Zr2NiSn (P21/m)

This crystal was built from Zr2CoGe (P21/m) by replacing Co by Ni, then replacing Ge by Sn.

How was it computed?
Structure relaxed by r2SCAN in a DFT program. Relaxed separately: the hybrid HSE06, PBEsol and the machine-learned potential MACE-MPA-0.

Computing times, on virtual CPUs of a shared AMD EPYC server
Method | k-points | One run
r2SCAN | 7×9×5 | 96 s on 1 CPU
PBEsol | 7×9×5 | 51 s on 1 CPU
r2SCAN+rVV10 | 7×9×5 | 56 s on 1 CPU
HSE06 | 6×7×4 | 61 s on 4 CPUs
MACE-MPA-0 | n/a | under 1 s on 1 CPU
PBEsol+DMFT (w2dynamics) | 10×6×4 | not given
One run is the wall time to compute the 8-atom cell from scratch, at fixed geometry with those k-points, plus any analysis of its bands, orbitals and charges, which differs between methods. DMFT's k-points and times are for primitive cells, which can have fewer atoms, and one run covers its bands and all the iterations of its loop.

The properties listed below are for a state with no moment on Ni. HSE06 tends to make a metal's bands too wide and its moments too large, so a GGA is often nearer to measurement. The density of states is a broadened average over interpolated bands, and can be 20% or more from the value at the Fermi level itself.

Where are the atoms?
data_Zr2NiSn
_symmetry_space_group_name_H-M 'P21/m'
_symmetry_Int_Tables_number 11
_cell_length_a 5.685
_cell_length_b 3.784
_cell_length_c 7.889
_cell_angle_alpha 90
_cell_angle_beta 109.12
_cell_angle_gamma 90
loop_
_atom_site_label
_atom_site_fract_x
_atom_site_fract_y
_atom_site_fract_z
Ni1 0.3758 0.25 0.6978
Sn1 0.876 0.25 0.2082
Zr1 0.2486 0.75 0.4464
Zr2 0.3238 0.25 0.0972

What is known of its stability?
At 0 K, r2SCAN finds no imaginary vibration at the zone centre.

What does the calculation predict?
Property | r2SCAN | HSE06 | PBEsol | MACE-MPA-0
Formation energy (eV/atom) | −0.484 | −0.481 | −0.490 | −0.450
Volume per atom (Å³) | 20.04 | 19.89 | 19.48 | 20.12
Bulk modulus (GPa) | n/a | n/a | 124 | 115
Density of states at E_F (states/eV per atom) | 0.82 | 0.63 | 1.00 | n/a
Shear modulus (GPa) | n/a | n/a | 44 | 35
Debye temperature from elasticity (K) | n/a | n/a | 297 | 268
Highest phonon at Γ (cm⁻¹) | 219 | 220 | 221 | 180

It has no band gap in r2SCAN, and the states at the Fermi level are mainly Zr d. It has none in HSE06 either. Dynamical mean-field theory (PBEsol+DMFT in w2dynamics; U = 8.5 eV and J = 0.93 eV on Ni d) describes the paramagnet at 600 K. Such results depend on U and J. The paramagnet is a Fermi liquid. It has a mass enhancement of 1.1 and no large unscreened d moment.